Relaxed structures: GeH4

In GeH4, every Ge atom was replaced by Sn or Pb. Each began in the structure of GeH4, and the atoms and the lattice relaxed within its symmetry.

GeH4 (I-43m), relaxed in rev-vdW-DF2 (Quantum ESPRESSO) (doubtful: two programs disagree under rev-vdW-DF2):
{"group": "I-43m", "cell": {"a": 5.319}, "sites": [["Ge", "2a", 0, 0, 0], ["H", "8c", 0.1662, 0.1662, 0.8338]]}

GeH4 (I-43m), relaxed in SCAN+rVV10 (VASP):
{"group": "I-43m", "cell": {"a": 5.172}, "sites": [["Ge", "2a", 0, 0, 0], ["H", "8c", 0.1696, 0.1696, 0.8304]]}

SnH4 (I-43m), relaxed in rev-vdW-DF2 (Quantum ESPRESSO) (doubtful: two programs disagree under rev-vdW-DF2):
{"group": "I-43m", "cell": {"a": 5.551}, "sites": [["H", "8c", 0.179, 0.179, 0.821], ["Sn", "2a", 0, 0, 0]]}

SnH4 (I-43m), relaxed in SCAN+rVV10 (VASP):
{"group": "I-43m", "cell": {"a": 5.389}, "sites": [["H", "8c", 0.1824, 0.1824, 0.8176], ["Sn", "2a", 0, 0, 0]]}

PbH4 (I-43m), relaxed in HSE06+D3 (VASP) (doubtful: two programs disagree under rev-vdW-DF2):
{"group": "I-43m", "cell": {"a": 5.741}, "sites": [["H", "8c", 0.1759, 0.1759, 0.8241], ["Pb", "2a", 0, 0, 0]]}

PbH4 (I-43m), relaxed in rev-vdW-DF2 (Quantum ESPRESSO) (doubtful: two programs disagree under rev-vdW-DF2):
{"group": "I-43m", "cell": {"a": 5.659}, "sites": [["H", "8c", 0.1812, 0.1812, 0.8188], ["Pb", "2a", 0, 0, 0]]}

PbH4 (I-43m), relaxed in r2SCAN+D3(BJ) (VASP) (doubtful: two programs disagree under rev-vdW-DF2):
{"group": "I-43m", "cell": {"a": 5.548}, "sites": [["H", "8c", 0.1826, 0.1826, 0.8174], ["Pb", "2a", 0, 0, 0]]}

PbH4 (I-43m), relaxed in SCAN+rVV10 (VASP):
{"group": "I-43m", "cell": {"a": 5.545}, "sites": [["H", "8c", 0.1818, 0.1818, 0.8182], ["Pb", "2a", 0, 0, 0]]}
